Relaxed structures: Sc4InBN6

In Sc4InBN6, every N atom was replaced by P or As. Each began in the structure of Sc4InBN6, and the atoms and the lattice relaxed within its symmetry.

Sc4InBN6 (P3m1), unstable to distortion according to a learned potential, relaxed in r2SCAN+rVV10:
{"group": "P3m1", "cell": {"a": 3.451, "c": 15.477}, "sites": [["B", "1a", 0, 0, 0.5198], ["In", "1a", 0, 0, 0.1727], ["N", "1a", 0, 0, 0.3131], ["N", "1a", 0, 0, 0.6111], ["N", "1a", 0, 0, 0.9486], ["N", "1c", "2/3", "1/3", 0.1244], ["N", "1c", "2/3", "1/3", 0.4897], ["N", "1c", "2/3", "1/3", 0.7752], ["Sc", "1a", 0, 0, 0.8141], ["Sc", "1c", "2/3", "1/3", 0.3532], ["Sc", "1c", "2/3", "1/3", 0.6395], ["Sc", "1c", "2/3", "1/3", 0.9887]]}

Sc4InBP6 (P3m1), unstable to distortion according to a learned potential, relaxed in PBEsol:
{"group": "P3m1", "cell": {"a": 4.304, "c": 16.127}, "sites": [["B", "1a", 0, 0, 0.5267], ["In", "1a", 0, 0, 0.1737], ["P", "1a", 0, 0, 0.3357], ["P", "1a", 0, 0, 0.6437], ["P", "1a", 0, 0, 0.9625], ["P", "1c", "2/3", "1/3", 0.1326], ["P", "1c", "2/3", "1/3", 0.4758], ["P", "1c", "2/3", "1/3", 0.7964], ["Sc", "1a", 0, 0, 0.804], ["Sc", "1c", "2/3", "1/3", 0.3064], ["Sc", "1c", "2/3", "1/3", 0.6315], ["Sc", "1c", "2/3", "1/3", 0.9611]]}

Sc4InBAs6 (P3m1), unstable to distortion according to a learned potential, relaxed in PBEsol:
{"group": "P3m1", "cell": {"a": 4.428, "c": 16.664}, "sites": [["As", "1a", 0, 0, 0.3397], ["As", "1a", 0, 0, 0.6454], ["As", "1a", 0, 0, 0.9652], ["As", "1c", "2/3", "1/3", 0.1305], ["As", "1c", "2/3", "1/3", 0.4737], ["As", "1c", "2/3", "1/3", 0.7961], ["B", "1a", 0, 0, 0.5249], ["In", "1a", 0, 0, 0.178], ["Sc", "1a", 0, 0, 0.8053], ["Sc", "1c", "2/3", "1/3", 0.3028], ["Sc", "1c", "2/3", "1/3", 0.6299], ["Sc", "1c", "2/3", "1/3", 0.9583]]}

Sc4InBAs6 (P3m1), unstable to distortion according to a learned potential, relaxed in r2SCAN+rVV10:
{"group": "P3m1", "cell": {"a": 4.454, "c": 16.95}, "sites": [["As", "1a", 0, 0, 0.3315], ["As", "1a", 0, 0, 0.6452], ["As", "1a", 0, 0, 0.9627], ["As", "1c", "2/3", "1/3", 0.1311], ["As", "1c", "2/3", "1/3", 0.4769], ["As", "1c", "2/3", "1/3", 0.7972], ["B", "1a", 0, 0, 0.5266], ["In", "1a", 0, 0, 0.1735], ["Sc", "1a", 0, 0, 0.8059], ["Sc", "1c", "2/3", "1/3", 0.3056], ["Sc", "1c", "2/3", "1/3", 0.6332], ["Sc", "1c", "2/3", "1/3", 0.9605]]}
